Relaxed structures: InGa3Al4As8

Hydrostatic pressure was applied to InGa3Al4As8. The atoms and the lattice relaxed at each pressure.

InGa3Al4As8 (C2), relaxed in PBEsol (GPAW):
{"group": "C2", "cell": {"a": 11.457, "b": 11.475, "c": 8.107, "beta": 134.92}, "sites": [["Al", "2a", 0, 0.9995, 0], ["Al", "2b", 0, 0.4996, 0.5], ["Al", "4c", 0.2497, 0.75, 0.4987], ["As", "4c", 0.0005, 0.6249, 0.2512], ["As", "4c", 0.0009, 0.1297, 0.2407], ["As", "4c", 0.2411, 0.3702, 0.2422], ["As", "4c", 0.25, 0.3753, 0.7497], ["Ga", "2a", 0, 0.5002, 0], ["Ga", "4c", 0.2499, 0.75, 0], ["In", "2b", 0, 0.0005, 0.5]]}

InGa3Al4As8 (C2), at 1.5 GPa, relaxed in HSE06 (VASP):
{"group": "C2", "cell": {"a": 11.376, "b": 11.388, "c": 8.048, "beta": 134.93}, "sites": [["Al", "2a", 0, 0.9995, 0], ["Al", "2b", 0, 0.4997, 0.5], ["Al", "4c", 0.2497, 0.75, 0.499], ["As", "4c", 0.0003, 0.6249, 0.2508], ["As", "4c", 0.0006, 0.13, 0.24], ["As", "4c", 0.2405, 0.37, 0.2412], ["As", "4c", 0.25, 0.3752, 0.7498], ["Ga", "2a", 0, 0.5001, 0], ["Ga", "4c", 0.2499, 0.75, 0.9999], ["In", "2b", 0, 0.0004, 0.5]]}

InGa3Al4As8 (C2), at 1.5 GPa, relaxed in PBEsol (GPAW):
{"group": "C2", "cell": {"a": 11.377, "b": 11.397, "c": 8.051, "beta": 134.91}, "sites": [["Al", "2a", 0, 0.9993, 0], ["Al", "2b", 0, 0.4996, 0.5], ["Al", "4c", 0.2495, 0.75, 0.4983], ["As", "4c", 0.0004, 0.6249, 0.2512], ["As", "4c", 0.001, 0.1298, 0.2405], ["As", "4c", 0.241, 0.3702, 0.2422], ["As", "4c", 0.2499, 0.3753, 0.7497], ["Ga", "2a", 0, 0.5003, 0], ["Ga", "4c", 0.2498, 0.75, 0.9999], ["In", "2b", 0, 0.0006, 0.5]]}

InGa3Al4As8 (C2), at 1.5 GPa, relaxed in r2SCAN (VASP):
{"group": "C2", "cell": {"a": 11.366, "b": 11.383, "c": 8.042, "beta": 134.92}, "sites": [["Al", "2a", 0, 0.9995, 0], ["Al", "2b", 0, 0.4996, 0.5], ["Al", "4c", 0.2497, 0.75, 0.4987], ["As", "4c", 0.0003, 0.6249, 0.2507], ["As", "4c", 0.0006, 0.1302, 0.2396], ["As", "4c", 0.2401, 0.3699, 0.241], ["As", "4c", 0.25, 0.8752, 0.2501], ["Ga", "2a", 0, 0.5002, 0], ["Ga", "4c", 0.2499, 0.75, 0.9999], ["In", "2b", 0, 0.0005, 0.5]]}

InGa3Al4As8 (C2), at 3 GPa, relaxed in HSE06 (VASP):
{"group": "C2", "cell": {"a": 11.306, "b": 11.319, "c": 7.998, "beta": 134.92}, "sites": [["Al", "2a", 0, 0.9994, 0], ["Al", "2b", 0, 0.4997, 0.5], ["Al", "4c", 0.2496, 0.75, 0.4987], ["As", "4c", 0.0003, 0.6249, 0.2507], ["As", "4c", 0.0007, 0.1302, 0.2398], ["As", "4c", 0.2404, 0.37, 0.2412], ["As", "4c", 0.25, 0.3752, 0.7498], ["Ga", "2a", 0, 0.5002, 0], ["Ga", "4c", 0.2498, 0.75, 0.9998], ["In", "2b", 0, 0.0006, 0.5]]}

InGa3Al4As8 (C2), at 3 GPa, relaxed in PBEsol (GPAW):
{"group": "C2", "cell": {"a": 11.304, "b": 11.326, "c": 8.0, "beta": 134.9}, "sites": [["Al", "2a", 0, 0.9991, 0], ["Al", "2b", 0, 0.4996, 0.5], ["Al", "4c", 0.2493, 0.7499, 0.4979], ["As", "4c", 0.0004, 0.6249, 0.2512], ["As", "4c", 0.001, 0.1299, 0.2403], ["As", "4c", 0.241, 0.3701, 0.2423], ["As", "4c", 0.2499, 0.3753, 0.7498], ["Ga", "2a", 0, 0.5004, 0], ["Ga", "4c", 0.2497, 0.75, 0.9998], ["In", "2b", 0, 0.0007, 0.5]]}

InGa3Al4As8 (C2), at 3 GPa, relaxed in r2SCAN (VASP):
{"group": "C2", "cell": {"a": 11.296, "b": 11.314, "c": 7.993, "beta": 134.91}, "sites": [["Al", "2a", 0, 0.9993, 0], ["Al", "2b", 0, 0.4996, 0.5], ["Al", "4c", 0.2495, 0.7499, 0.4984], ["As", "4c", 0.0002, 0.6249, 0.2506], ["As", "4c", 0.0007, 0.1303, 0.2394], ["As", "4c", 0.2401, 0.3698, 0.2409], ["As", "4c", 0.25, 0.3751, 0.75], ["Ga", "2a", 0, 0.5002, 0], ["Ga", "4c", 0.2498, 0.75, 0.9998], ["In", "2b", 0, 0.0006, 0.5]]}

InGa3Al4As8 (C2), at 4.5 GPa, relaxed in HSE06 (VASP):
{"group": "C2", "cell": {"a": 11.244, "b": 11.258, "c": 7.955, "beta": 134.92}, "sites": [["Al", "2a", 0, 0.9992, 0], ["Al", "2b", 0, 0.4996, 0.5], ["Al", "4c", 0.2494, 0.75, 0.4984], ["As", "4c", 0.0002, 0.6248, 0.2506], ["As", "4c", 0.0007, 0.1303, 0.2395], ["As", "4c", 0.2404, 0.37, 0.2413], ["As", "4c", 0.2499, 0.3751, 0.7499], ["Ga", "2a", 0, 0.5002, 0], ["Ga", "4c", 0.2496, 0.75, 0.9996], ["In", "2b", 0, 0.0008, 0.5]]}

InGa3Al4As8 (C2), at 4.5 GPa, relaxed in PBEsol (GPAW):
{"group": "C2", "cell": {"a": 11.237, "b": 11.26, "c": 7.953, "beta": 134.89}, "sites": [["Al", "2a", 0, 0.9989, 0], ["Al", "2b", 0, 0.4996, 0.5], ["Al", "4c", 0.2491, 0.7499, 0.4975], ["As", "4c", 0.0004, 0.6248, 0.2512], ["As", "4c", 0.0011, 0.13, 0.2402], ["As", "4c", 0.2409, 0.3701, 0.2424], ["As", "4c", 0.2499, 0.3753, 0.7498], ["Ga", "2a", 0, 0.5004, 0], ["Ga", "4c", 0.2496, 0.7499, 0.9997], ["In", "2b", 0, 0.0008, 0.5]]}

InGa3Al4As8 (C2), at 4.5 GPa, relaxed in r2SCAN (VASP):
{"group": "C2", "cell": {"a": 11.231, "b": 11.25, "c": 7.948, "beta": 134.91}, "sites": [["Al", "2a", 0, 0.9991, 0], ["Al", "2b", 0, 0.4995, 0.5], ["Al", "4c", 0.2493, 0.7499, 0.498], ["As", "4c", 0.0001, 0.6248, 0.2505], ["As", "4c", 0.0007, 0.1305, 0.2391], ["As", "4c", 0.2401, 0.3698, 0.241], ["As", "4c", 0.2499, 0.3751, 0.7501], ["Ga", "2a", 0, 0.5002, 0], ["Ga", "4c", 0.2497, 0.75, 0.9996], ["In", "2b", 0, 0.0009, 0.5]]}
